Relaxed structures: Hg2ZnSeTe2

The amount of P in Hg2ZnSeTe2 was varied, by putting it in place of one Te atom in cells of 30 and 12 atoms. In each cell the atoms and the lattice relaxed.

P substituting for Te in Hg2ZnSeTe2 (I-4m2), 10% P, relaxed in PBE (VASP):
30
Lattice="-4.455 -8.8755 0 8.9126 -4.439 0 -2.2288 6.6573 9.5483" pbc="T T T"
Zn -2.227 -6.657 0.011
Zn 6.684 -6.643 0.021
Zn 2.229 -2.234 0.021
Zn 2.237 -10.875 0.148
Zn 2.221 -6.877 0.148
P 2.229 -8.876 1.406
Te -2.206 -8.885 1.516
Te 2.221 -4.5 1.48
Te -2.249 -4.429 1.516
Te 6.692 -4.377 1.48
Hg 0.294 -8.863 2.974
Hg 4.164 -8.89 2.974
Hg 0.006 -4.445 3.27
Hg 4.457 -4.439 3.262
Hg -0.005 0.007 3.27
Se -0.002 -6.724 4.745
Se 4.431 -6.717 4.731
Se 4.482 -2.16 4.731
Se 0.003 2.286 4.745
Se 0 -2.219 4.819
Hg 2.217 -6.633 6.303
Hg -2.298 -2.24 6.321
Hg 2.299 -2.198 6.321
Hg -2.217 2.195 6.303
Hg 2.228 2.219 6.306
Te -2.198 -4.445 8.12
Te 2.207 -4.421 8.104
Te -2.206 -0.017 8.104
Te 2.198 0.007 8.12
Te -2.229 4.438 8.082

P substituting for Te in Hg2ZnSeTe2 (I-4m2), 25% P, relaxed in PBE (VASP):
12
Lattice="-4.3889 4.3535 0 -4.3757 -4.3402 0 2.1878 2.1701 9.5244" pbc="T T T"
Zn -6.587 -1.996 0.173
Zn -6.56 2.016 0.173
P -6.573 0.01 1.425
Te -2.191 0.003 1.527
Hg -4.656 0.038 3.029
Hg -4.116 4.322 3.029
Se -4.379 -2.167 4.684
Se -4.386 2.18 4.739
Hg -2.226 -2.132 6.287
Hg -2.156 2.139 6.287
Te -2.198 4.35 8.113
Te -2.191 0.003 8.159
